Relaxed structures: Ti3Co4Al

In Ti3Co4Al, one Al atom in 4 was replaced by Si, Hg or Pb. All runs used one cell of 32 atoms, in which the atoms and the lattice relaxed.

Si substituting for Al in Ti3Co4Al (P4/mmm), 1 in 4, spin-polarized, relaxed in r2SCAN:
{"group": "I4/mmm", "cell": {"a": 8.335, "c": 11.773}, "sites": [["Al", "2b", 0, 0, 0.5], ["Al", "4c", 0, 0.5, 0], ["Co", "16n", 0, 0.2457, 0.1244], ["Co", "16n", 0, 0.2503, 0.3732], ["Si", "2a", 0, 0, 0], ["Ti", "4d", 0, 0.5, 0.25], ["Ti", "4e", 0, 0, 0.2497], ["Ti", "8f", 0.25, 0.25, 0.25], ["Ti", "8h", 0.2497, 0.2497, 0]]}

Si substituting for Al in Ti3Co4Al (P4/mmm), 1 in 4, spin-polarized, relaxed in PBEsol:
{"group": "I4/mmm", "cell": {"a": 8.237, "c": 11.623}, "sites": [["Al", "2b", 0, 0, 0.5], ["Al", "4c", 0, 0.5, 0], ["Co", "16n", 0, 0.2447, 0.1235], ["Co", "16n", 0, 0.2506, 0.3732], ["Si", "2a", 0, 0, 0], ["Ti", "4d", 0, 0.5, 0.25], ["Ti", "4e", 0, 0, 0.2497], ["Ti", "8f", 0.25, 0.25, 0.25], ["Ti", "8h", 0.2498, 0.2498, 0]]}

Si substituting for Al in Ti3Co4Al (P4/mmm), 1 in 4, spin-polarized, relaxed in r2SCAN+rVV10:
{"group": "I4/mmm", "cell": {"a": 8.311, "c": 11.74}, "sites": [["Al", "2b", 0, 0, 0.5], ["Al", "4c", 0, 0.5, 0], ["Co", "16n", 0, 0.2457, 0.1244], ["Co", "16n", 0, 0.2503, 0.3733], ["Si", "2a", 0, 0, 0], ["Ti", "4d", 0, 0.5, 0.25], ["Ti", "4e", 0, 0, 0.2497], ["Ti", "8f", 0.25, 0.25, 0.25], ["Ti", "8h", 0.2497, 0.2497, 0]]}

Hg substituting for Al in Ti3Co4Al (P4/mmm), 1 in 4, spin-polarized, relaxed in r2SCAN:
{"group": "I4/mmm", "cell": {"a": 8.386, "c": 11.861}, "sites": [["Al", "2a", 0, 0, 0], ["Al", "4c", 0, 0.5, 0], ["Co", "16n", 0, 0.2483, 0.1259], ["Co", "16n", 0, 0.2593, 0.369], ["Hg", "2b", 0, 0, 0.5], ["Ti", "4d", 0, 0.5, 0.25], ["Ti", "4e", 0, 0, 0.2498], ["Ti", "8f", 0.25, 0.25, 0.25], ["Ti", "8h", 0.2496, 0.2496, 0]]}

Hg substituting for Al in Ti3Co4Al (P4/mmm), 1 in 4, spin-polarized, relaxed in PBEsol:
{"group": "I4/mmm", "cell": {"a": 8.294, "c": 11.664}, "sites": [["Al", "2b", 0, 0, 0.5], ["Al", "4c", 0, 0.5, 0], ["Co", "16n", 0, 0.2476, 0.3747], ["Co", "16n", 0, 0.2607, 0.1322], ["Hg", "2a", 0, 0, 0], ["Ti", "4d", 0, 0.5, 0.25], ["Ti", "4e", 0, 0, 0.2492], ["Ti", "8f", 0.25, 0.25, 0.25], ["Ti", "8h", 0.2499, 0.2499, 0.5]]}

Hg substituting for Al in Ti3Co4Al (P4/mmm), 1 in 4, spin-polarized, relaxed in r2SCAN+rVV10:
{"group": "I4/mmm", "cell": {"a": 8.361, "c": 11.824}, "sites": [["Al", "2b", 0, 0, 0.5], ["Al", "4c", 0, 0.5, 0], ["Co", "16n", 0, 0.2483, 0.3742], ["Co", "16n", 0, 0.2592, 0.131], ["Hg", "2a", 0, 0, 0], ["Ti", "4d", 0, 0.5, 0.25], ["Ti", "4e", 0, 0, 0.25], ["Ti", "8f", 0.25, 0.25, 0.25], ["Ti", "8h", 0.2497, 0.2497, 0.5]]}

Pb substituting for Al in Ti3Co4Al (P4/mmm), 1 in 4, spin-polarized, relaxed in r2SCAN:
{"group": "I4/mmm", "cell": {"a": 8.413, "c": 11.909}, "sites": [["Al", "2a", 0, 0, 0], ["Al", "4c", 0, 0.5, 0], ["Co", "16n", 0, 0.2488, 0.1264], ["Co", "16n", 0, 0.2585, 0.3692], ["Pb", "2b", 0, 0, 0.5], ["Ti", "4d", 0, 0.5, 0.25], ["Ti", "4e", 0, 0, 0.2464], ["Ti", "8f", 0.25, 0.25, 0.25], ["Ti", "8h", 0.246, 0.246, 0]]}

Pb substituting for Al in Ti3Co4Al (P4/mmm), 1 in 4, spin-polarized, relaxed in PBEsol:
{"group": "I4/mmm", "cell": {"a": 8.315, "c": 11.742}, "sites": [["Al", "2b", 0, 0, 0.5], ["Al", "4c", 0, 0.5, 0], ["Co", "16n", 0, 0.2483, 0.3742], ["Co", "16n", 0, 0.2597, 0.1316], ["Pb", "2a", 0, 0, 0], ["Ti", "4d", 0, 0.5, 0.25], ["Ti", "4e", 0, 0, 0.2534], ["Ti", "8f", 0.25, 0.25, 0.25], ["Ti", "8h", 0.2459, 0.2459, 0.5]]}

Pb substituting for Al in Ti3Co4Al (P4/mmm), 1 in 4, spin-polarized, relaxed in r2SCAN+rVV10:
{"group": "I4/mmm", "cell": {"a": 8.388, "c": 11.872}, "sites": [["Al", "2a", 0, 0, 0], ["Al", "4c", 0, 0.5, 0], ["Co", "16n", 0, 0.2489, 0.1263], ["Co", "16n", 0, 0.2583, 0.3693], ["Pb", "2b", 0, 0, 0.5], ["Ti", "4d", 0, 0.5, 0.25], ["Ti", "4e", 0, 0, 0.2465], ["Ti", "8f", 0.25, 0.25, 0.25], ["Ti", "8h", 0.2461, 0.2461, 0]]}
